Relaxed structures: Si3N4

Shear strain was applied to Si3N4 between [1-100] and [0001]. The strain is the decrease of the right angle between them, in hundredths of a radian. Only the atoms relaxed in the strained cells.

Si3N4 (P31c), +1.5% shear strain between [1-100] and [0001], relaxed in PBE (VASP):
28
Lattice="-0.0425 -5.6606 0 6.7632 0.0507 -3.9047 6.7632 0.0507 3.9047" pbc="T T T"
Si 6.138 -5.546 -2.263
Si 7.325 -2.712 -2.26
N 4.389 -5.459 -2.207
N 9.071 -2.583 -2.203
Si 3.826 -3.915 -1.582
Si 9.66 -1.039 -1.584
N 6.702 -4.107 -1.434
N 6.78 -1.276 -1.429
N 2.128 -4.141 -1.209
N 11.363 -1.24 -1.211
Si 1.674 -5.577 -0.317
Si 11.793 -2.68 -0.316
N -0.041 -5.598 0
N 4.478 -3.595 0
N -0.02 -2.768 0
N 9.008 -0.732 -0.001
Si 6.178 -3.893 0.229
Si 7.314 -1.062 0.225
N 6.416 -5.438 1.04
N 7.052 -2.604 1.033
N 2.601 -5.463 1.166
N 10.872 -2.58 1.17
Si 3.435 -3.92 1.354
Si 10.055 -1.034 1.357
Si 5.59 -5.56 2.58
N 4.602 -4.121 2.645
Si 7.873 -2.697 2.578
N 8.878 -1.261 2.64

Si3N4 (P31c), +3% shear strain between [1-100] and [0001], relaxed in PBE (VASP):
28
Lattice="-0.0849 -5.6606 0 6.7632 0.1014 -3.9047 6.7632 0.1014 3.9047" pbc="T T T"
Si 6.096 -5.496 -2.264
Si 7.304 -2.66 -2.258
N 4.346 -5.431 -2.21
N 9.049 -2.509 -2.202
Si 3.794 -3.888 -1.582
Si 9.65 -0.965 -1.585
N 6.67 -4.057 -1.437
N 6.767 -1.226 -1.425
N 2.099 -4.128 -1.211
N 11.355 -1.153 -1.21
Si 1.634 -5.56 -0.317
Si 11.774 -2.596 -0.316
N -0.081 -5.598 0.001
N 4.447 -3.562 -0.001
N -0.039 -2.768 0.001
N 8.997 -0.663 -0.001
Si 6.15 -3.843 0.23
Si 7.306 -1.011 0.224
N 6.374 -5.39 1.044
N 7.032 -2.552 1.03
N 2.563 -5.438 1.164
N 10.857 -2.503 1.172
Si 3.406 -3.896 1.352
Si 10.047 -0.956 1.358
Si 5.548 -5.524 2.581
N 4.57 -4.084 2.647
Si 7.852 -2.631 2.578
N 8.867 -1.196 2.638

Si3N4 (P31c), +4.5% shear strain between [1-100] and [0001], relaxed in PBE (VASP):
28
Lattice="-0.1274 -5.6606 0 6.7632 0.1522 -3.9047 6.7632 0.1522 3.9047" pbc="T T T"
Si 6.054 -5.448 -2.265
Si 7.283 -2.608 -2.256
N 4.302 -5.402 -2.215
N 9.026 -2.435 -2.202
Si 3.762 -3.86 -1.583
Si 9.64 -0.891 -1.586
N 6.639 -4.008 -1.438
N 6.753 -1.176 -1.421
N 2.07 -4.113 -1.211
N 11.347 -1.066 -1.209
Si 1.594 -5.543 -0.318
Si 11.756 -2.511 -0.316
N -0.121 -5.598 0.001
N 4.416 -3.529 -0.002
N -0.058 -2.768 0.002
N 8.986 -0.597 -0.001
Si 6.122 -3.793 0.232
Si 7.299 -0.961 0.223
N 6.335 -5.341 1.049
N 7.012 -2.5 1.028
N 2.526 -5.413 1.162
N 10.841 -2.426 1.173
Si 3.377 -3.872 1.349
Si 10.039 -0.878 1.359
Si 5.505 -5.488 2.583
N 4.536 -4.047 2.649
Si 7.831 -2.565 2.577
N 8.856 -1.131 2.636
